Relaxed structures: BaZnAlSi2

Films of BaZnAlSi2 with (100) faces were cut to different thicknesses. Each has the bulk's composition, and bare surfaces. The in-plane lattice was held at the bulk's, and all atoms relaxed.

BaZnAlSi2 (I-4m2), relaxed in PBEsol:
{"group": "I-4m2", "cell": {"a": 4.449, "c": 10.235}, "sites": [["Al", "2d", 0, 0.5, 0.75], ["Ba", "2a", 0, 0, 0], ["Si", "4e", 0, 0, 0.3776], ["Zn", "2c", 0, 0.5, 0.25]]}

BaZnAlSi2 (I-4m2), relaxed in r2SCAN+SOC:
{"group": "I-4m2", "cell": {"a": 4.52, "c": 10.245}, "sites": [["Al", "2d", 0, 0.5, 0.75], ["Ba", "2a", 0, 0, 0], ["Si", "4e", 0, 0, 0.376], ["Zn", "2c", 0, 0.5, 0.25]]}

The (100) surface of BaZnAlSi2 (I-4m2), 4.4 Å film, relaxed in r2SCAN:
10
Lattice="4.524 0 0 0 10.2306 0 0 0 15.2248" pbc="T T F"
Ba 2.262 5.076 6.065
Al 0 7.864 6.412
Zn 0 2.298 6.517
Si 2.262 1.249 6.705
Si 2.262 9.091 6.804
Si 0 3.975 8.42
Si 0 6.364 8.52
Zn 2.262 7.413 8.708
Al 2.262 2.749 8.813
Ba 0 10.191 9.16

The (100) surface of BaZnAlSi2 (I-4m2), 4.4 Å film, relaxed in PBEsol:
10
Lattice="4.4495 0 0 0 10.2349 0 0 0 15.2248" pbc="T T F"
Ba 2.225 5.084 6.13
Al 0 7.857 6.424
Zn 0 2.304 6.532
Si 2.225 1.248 6.692
Si 2.225 9.094 6.804
Si 0 3.977 8.421
Si 0 6.365 8.533
Zn 2.225 7.422 8.693
Al 2.225 2.74 8.801
Ba 0 10.202 9.095

The (100) surface of BaZnAlSi2 (I-4m2), 4.4 Å film, relaxed in r2SCAN+SOC:
10
Lattice="4.5203 0 0 0 10.2451 0 0 0 15.2248" pbc="T T F"
Ba 2.26 5.083 6.069
Al 0 7.876 6.409
Zn 0 2.301 6.519
Si 2.26 1.249 6.706
Si 2.26 9.105 6.804
Si 0 3.982 8.421
Si 0 6.372 8.519
Zn 2.26 7.423 8.706
Al 2.26 2.753 8.815
Ba 0 10.205 9.156

The (100) surface of BaZnAlSi2 (I-4m2), 6.7 Å film, relaxed in r2SCAN:
15
Lattice="4.524 0 0 0 10.2306 0 0 0 17.4497" pbc="T T F"
Al 0 7.773 6.336
Ba 2.262 5.134 6.364
Si 2.262 1.283 6.472
Zn 0 2.328 6.537
Si 2.262 9.02 6.516
Al 2.262 2.525 8.725
Si 0 3.929 8.725
Si 0 6.431 8.725
Zn 2.262 7.717 8.725
Ba 0 10.166 8.725
Zn 0 2.328 10.913
Si 2.262 9.02 10.933
Si 2.262 1.283 10.977
Ba 2.262 5.134 11.086
Al 0 7.773 11.113

The (100) surface of BaZnAlSi2 (I-4m2), 6.7 Å film, relaxed in PBEsol:
15
Lattice="4.4495 0 0 0 10.2349 0 0 0 17.4497" pbc="T T F"
Ba 2.225 5.128 6.427
Al 0 7.767 6.386
Si 2.225 1.281 6.473
Si 2.225 9.027 6.539
Zn 0 2.362 6.602
Al 2.225 2.497 8.725
Si 0 3.931 8.725
Si 0 6.429 8.725
Zn 2.225 7.723 8.725
Ba 0 10.171 8.725
Zn 0 2.362 10.848
Si 2.225 9.027 10.91
Si 2.225 1.281 10.976
Ba 2.225 5.128 11.023
Al 0 7.767 11.064

The (100) surface of BaZnAlSi2 (I-4m2), 6.7 Å film, relaxed in r2SCAN+SOC:
15
Lattice="4.5203 0 0 0 10.2451 0 0 0 17.4497" pbc="T T F"
Al 0 7.785 6.336
Ba 2.26 5.141 6.366
Si 2.26 1.284 6.473
Zn 0 2.332 6.543
Si 2.26 9.034 6.517
Al 2.26 2.528 8.725
Si 0 3.935 8.725
Si 0 6.44 8.725
Zn 2.26 7.73 8.725
Ba 0 10.179 8.725
Zn 0 2.332 10.907
Si 2.26 9.034 10.933
Si 2.26 1.284 10.976
Ba 2.26 5.141 11.084
Al 0 7.785 11.114

The (100) surface of BaZnAlSi2 (I-4m2), 8.9 Å film, relaxed in r2SCAN:
20
Lattice="4.524 0 0 0 10.2306 0 0 0 19.6745" pbc="T T F"
Ba 2.262 5.179 6.293
Al 0 7.795 6.28
Si 2.262 1.237 6.524
Zn 0 2.281 6.531
Si 2.262 9.02 6.607
Si 0 3.908 8.558
Si 0 6.416 8.644
Al 2.262 2.537 8.718
Zn 2.262 7.708 8.761
Ba 0 10.187 8.848
Ba 2.262 5.072 10.827
Zn 0 2.593 10.913
Si 2.262 1.301 11.031
Al 0 7.652 10.957
Si 2.262 9.023 11.116
Si 0 3.905 13.067
Zn 2.262 7.396 13.144
Si 0 6.353 13.15
Ba 0 0.063 13.382
Al 2.262 2.68 13.394

The (100) surface of BaZnAlSi2 (I-4m2), 8.9 Å film, relaxed in PBEsol:
20
Lattice="4.4495 0 0 0 10.2349 0 0 0 19.6745" pbc="T T F"
Al 0 7.791 6.335
Ba 2.225 5.191 6.387
Si 2.225 1.23 6.554
Zn 0 2.289 6.589
Si 2.225 9.02 6.656
Si 0 3.915 8.58
Al 2.225 2.532 8.738
Si 0 6.416 8.653
Zn 2.225 7.716 8.804
Ba 0 10.193 8.864
Ba 2.225 5.075 10.811
Zn 0 2.599 10.871
Al 0 7.649 10.937
Si 2.225 1.298 11.021
Si 2.225 9.032 11.094
Si 0 3.903 13.019
Si 0 6.347 13.12
Zn 2.225 7.407 13.085
Ba 0 0.073 13.287
Al 2.225 2.674 13.339

The (100) surface of BaZnAlSi2 (I-4m2), 8.9 Å film, relaxed in r2SCAN+SOC:
20
Lattice="4.5203 0 0 0 10.2451 0 0 0 19.6745" pbc="T T F"
Ba 2.26 5.187 6.293
Al 0 7.807 6.278
Si 2.26 1.238 6.527
Zn 0 2.284 6.534
Si 2.26 9.034 6.608
Si 0 3.913 8.559
Si 0 6.425 8.643
Al 2.26 2.539 8.719
Zn 2.26 7.719 8.76
Ba 0 10.201 8.848
Ba 2.26 5.079 10.827
Zn 0 2.597 10.914
Si 2.26 1.302 11.031
Al 0 7.662 10.956
Si 2.26 9.035 11.116
Si 0 3.912 13.067
Si 0 6.361 13.148
Zn 2.26 7.406 13.14
Ba 0 0.065 13.381
Al 2.26 2.684 13.396
